Relaxed structures: SnSSe

In SnSSe, every Sn atom was replaced by Ti, Ge or Pt. Each began in the structure of SnSSe, and the atoms and the lattice relaxed within its symmetry.

SnSSe (I212121), relaxed in PBEsol (VASP):
{"group": "I2_12_12_1", "cell": {"a": 5.706, "b": 5.875, "c": 10.367}, "sites": [["S", "4b", 0.25, 0.4983, 0], ["Se", "4a", 0.2183, 0, 0.75], ["Sn", "4c", 0, 0.25, 0.3767]]}

SnSSe (I212121), relaxed in optB88-vdW (CP2K) (doubtful: it relaxed to a cell whose proportions differ from the given one's by over 8%):
{"group": "I2_12_12_1", "cell": {"a": 5.721, "b": 5.789, "c": 10.811}, "sites": [["S", "4b", 0.25, 0.4902, 0], ["Se", "4a", 0.2148, 0, 0.75], ["Sn", "4c", 0, 0.25, 0.3776]]}

TiSSe (I212121), relaxed in r2SCAN (VASP):
{"group": "I2_12_12_1", "cell": {"a": 5.646, "b": 5.731, "c": 10.289}, "sites": [["S", "4b", 0.25, 0.4739, 0.5], ["Se", "4a", 0.2443, 0, 0.25], ["Ti", "4c", 0, 0.25, 0.3799]]}

TiSSe (I212121), relaxed in PBEsol (VASP):
{"group": "I2_12_12_1", "cell": {"a": 5.483, "b": 5.523, "c": 10.161}, "sites": [["S", "4b", 0.25, 0.4899, 0.5], ["Se", "4a", 0.2398, 0, 0.75], ["Ti", "4c", 0, 0.25, 0.3803]]}

TiSSe (I212121), relaxed in optB88-vdW (CP2K):
{"group": "I2_12_12_1", "cell": {"a": 5.544, "b": 5.552, "c": 10.346}, "sites": [["S", "4b", 0.25, 0.4898, 0.5], ["Se", "4a", 0.2415, 0, 0.75], ["Ti", "4c", 0, 0.25, 0.3808]]}

PtSSe (I212121), unstable to distortion according to a learned potential, relaxed in r2SCAN (VASP):
{"group": "I2_12_12_1", "cell": {"a": 5.018, "b": 5.463, "c": 9.252}, "sites": [["Pt", "4c", 0, 0.25, 0.4011], ["S", "4a", 0.2379, 0.5, 0.25], ["Se", "4b", 0.25, 0.0858, 0]]}

PtSSe (I212121), unstable to distortion according to a learned potential, relaxed in PBEsol (VASP):
{"group": "I2_12_12_1", "cell": {"a": 4.941, "b": 5.305, "c": 8.765}, "sites": [["Pt", "4c", 0, 0.25, 0.4087], ["S", "4a", 0.2436, 0.5, 0.75], ["Se", "4b", 0.25, 0.1139, 0]]}

PtSSe (I212121), unstable to distortion according to a learned potential, relaxed in optB88-vdW (CP2K):
{"group": "I2_12_12_1", "cell": {"a": 4.979, "b": 5.51, "c": 9.168}, "sites": [["Pt", "4c", 0, 0.25, 0.4032], ["S", "4a", 0.2483, 0.5, 0.75], ["Se", "4b", 0.25, 0.0972, 0]]}

PtSSe (I212121), held on the lattice of SnSSe, relaxed in r2SCAN (VASP):
{"group": "I2_12_12_1", "cell": {"a": 5.921, "b": 6.099, "c": 10.197}, "sites": [["Pt", "4c", 0, 0.25, 0.3842], ["S", "4b", 0.25, 0.4448, 0.5], ["Se", "4a", 0.2086, 0, 0.25]]}

PtSSe (I212121), held on the lattice of SnSSe, relaxed in PBEsol (VASP):
{"group": "I2_12_12_1", "cell": {"a": 5.705, "b": 5.875, "c": 10.368}, "sites": [["Pt", "4c", 0, 0.25, 0.3837], ["S", "4b", 0.25, 0.4571, 0.5], ["Se", "4a", 0.2228, 0, 0.25]]}

PtSSe (I212121), held on the lattice of SnSSe, relaxed in optB88-vdW (CP2K) (doubtful: it relaxed to a cell whose proportions differ from the given one's by over 8%):
{"group": "I2_12_12_1", "cell": {"a": 5.721, "b": 5.789, "c": 10.809}, "sites": [["Pt", "4c", 0, 0.25, 0.401], ["S", "4b", 0.25, 0.4931, 0.5], ["Se", "4a", 0.1952, 0, 0.25]]}
